Relaxed structures: ScNiAl2

The outermost plane of Al on both faces of a (001) film of ScNiAl2 was replaced by Zn, Ga or Sn. The film has 16 atoms in its cell. They relaxed, at the in-plane lattice that an earlier step gave it.

A (001) film of ScNiAl2, about 13 Å thick, relaxed in PBEsol:
16
Lattice="3.9737 0 0 -1.9868 4.7237 0 0 0 25.5994" pbc="T T F"
Al 0 3.456 6.592
Ni 1.987 2.742 7.727
Sc 0 0.673 7.841
Al 0 3.352 9.183
Al 1.987 1.4 9.8
Ni 0 1.984 11.134
Sc 1.987 4.105 11.178
Al 1.987 1.391 12.458
Al 0 3.333 13.141
Sc 0 0.618 14.422
Ni 1.987 2.74 14.466
Al 0 3.324 15.799
Al 1.987 1.372 16.417
Sc 1.987 4.051 17.758
Ni 0 1.982 17.872
Al 1.987 1.268 19.007

A (001) film of ScNiAl2, about 13 Å thick, relaxed in r2SCAN:
16
Lattice="3.9737 0 0 -1.9868 4.7237 0 0 0 25.5994" pbc="T T F"
Al 0 3.371 6.552
Ni 1.987 2.719 7.682
Sc 0 0.633 7.821
Al 0 3.33 9.147
Al 1.987 1.41 9.783
Ni 0 1.991 11.122
Sc 1.987 4.108 11.166
Al 1.987 1.403 12.45
Al 0 3.32 13.15
Sc 0 0.616 14.433
Ni 1.987 2.732 14.478
Al 0 3.313 15.816
Al 1.987 1.394 16.453
Sc 1.987 4.091 17.779
Ni 0 2.004 17.917
Al 1.987 1.353 19.047

A (001) film of ScNiAl2, about 13 Å thick, with Zn for the outermost Al, relaxed in PBEsol:
16
Lattice="3.9737 0 0 -1.9868 4.7237 0 0 0 25.4148" pbc="T T F"
Zn 0 3.396 6.498
Sc 0 0.67 7.723
Ni 1.987 2.737 7.705
Al 0 3.353 9.082
Al 1.987 1.392 9.713
Ni 0 1.987 11.049
Sc 1.987 4.11 11.063
Al 1.987 1.388 12.368
Al 0 3.335 13.047
Sc 0 0.614 14.352
Ni 1.987 2.737 14.365
Al 0 3.332 15.701
Al 1.987 1.371 16.332
Ni 0 1.987 17.709
Sc 1.987 4.054 17.692
Zn 1.987 1.328 18.916

A (001) film of ScNiAl2, about 13 Å thick, with Zn for the outermost Al, relaxed in r2SCAN:
16
Lattice="3.9737 0 0 -1.9868 4.7237 0 0 0 25.4148" pbc="T T F"
Zn 0 3.368 6.458
Sc 0 0.659 7.694
Ni 1.987 2.733 7.67
Al 0 3.34 9.054
Al 1.987 1.408 9.695
Ni 0 1.995 11.038
Sc 1.987 4.115 11.054
Al 1.987 1.402 12.358
Al 0 3.321 13.056
Sc 0 0.608 14.361
Ni 1.987 2.728 14.377
Al 0 3.316 15.72
Al 1.987 1.383 16.361
Ni 0 1.99 17.744
Sc 1.987 4.065 17.721
Zn 1.987 1.355 18.956

A (001) film of ScNiAl2, about 13 Å thick, with Ga for the outermost Al, relaxed in PBEsol:
16
Lattice="3.9737 0 0 -1.9868 4.7237 0 0 0 25.4148" pbc="T T F"
Ga 0 3.668 6.574
Sc 0 0.767 7.667
Ni 1.987 2.805 7.676
Al 0 3.362 9.114
Al 1.987 1.406 9.698
Ni 0 1.985 11.049
Sc 1.987 4.113 11.09
Al 1.987 1.389 12.362
Al 0 3.334 13.053
Sc 0 0.61 14.325
Ni 1.987 2.739 14.366
Al 0 3.318 15.717
Al 1.987 1.361 16.301
Ni 0 1.918 17.738
Sc 1.987 3.956 17.747
Ga 1.987 1.056 18.841

A (001) film of ScNiAl2, about 13 Å thick, with Ga for the outermost Al, relaxed in r2SCAN:
16
Lattice="3.9737 0 0 -1.9868 4.7237 0 0 0 25.4148" pbc="T T F"
Ga 0 3.621 6.532
Sc 0 0.74 7.639
Ni 1.987 2.791 7.637
Al 0 3.347 9.08
Al 1.987 1.418 9.682
Ni 0 1.994 11.036
Sc 1.987 4.117 11.08
Al 1.987 1.402 12.353
Al 0 3.321 13.062
Sc 0 0.606 14.335
Ni 1.987 2.73 14.379
Al 0 3.306 15.733
Al 1.987 1.376 16.335
Ni 0 1.932 17.778
Sc 1.987 3.984 17.776
Ga 1.987 1.103 18.883

A (001) film of ScNiAl2, about 13 Å thick, with Sn for the outermost Al, relaxed in PBEsol:
16
Lattice="3.9737 0 0 -1.9868 4.7237 0 0 0 25.4148" pbc="T T F"
Sn 0 3.536 6.26
Sc 0 0.724 7.656
Ni 1.987 2.731 7.724
Al 0 3.37 9.037
Al 1.987 1.382 9.715
Ni 0 2.003 11.031
Sc 1.987 4.105 11.057
Al 1.987 1.391 12.363
Al 0 3.332 13.052
Sc 0 0.619 14.358
Ni 1.987 2.72 14.384
Al 0 3.342 15.7
Al 1.987 1.354 16.378
Ni 0 1.993 17.691
Sc 1.987 3.999 17.759
Sn 1.987 1.188 19.155

A (001) film of ScNiAl2, about 13 Å thick, with Sn for the outermost Al, relaxed in r2SCAN:
16
Lattice="3.9737 0 0 -1.9868 4.7237 0 0 0 25.4148" pbc="T T F"
Sn 0 3.511 6.214
Sc 0 0.714 7.619
Ni 1.987 2.73 7.693
Al 0 3.361 9.002
Al 1.987 1.396 9.697
Ni 0 2.014 11.017
Sc 1.987 4.112 11.043
Al 1.987 1.405 12.354
Al 0 3.319 13.061
Sc 0 0.612 14.371
Ni 1.987 2.709 14.398
Al 0 3.328 15.718
Al 1.987 1.363 16.413
Ni 0 1.994 17.722
Sc 1.987 4.01 17.796
Sn 1.987 1.213 19.201
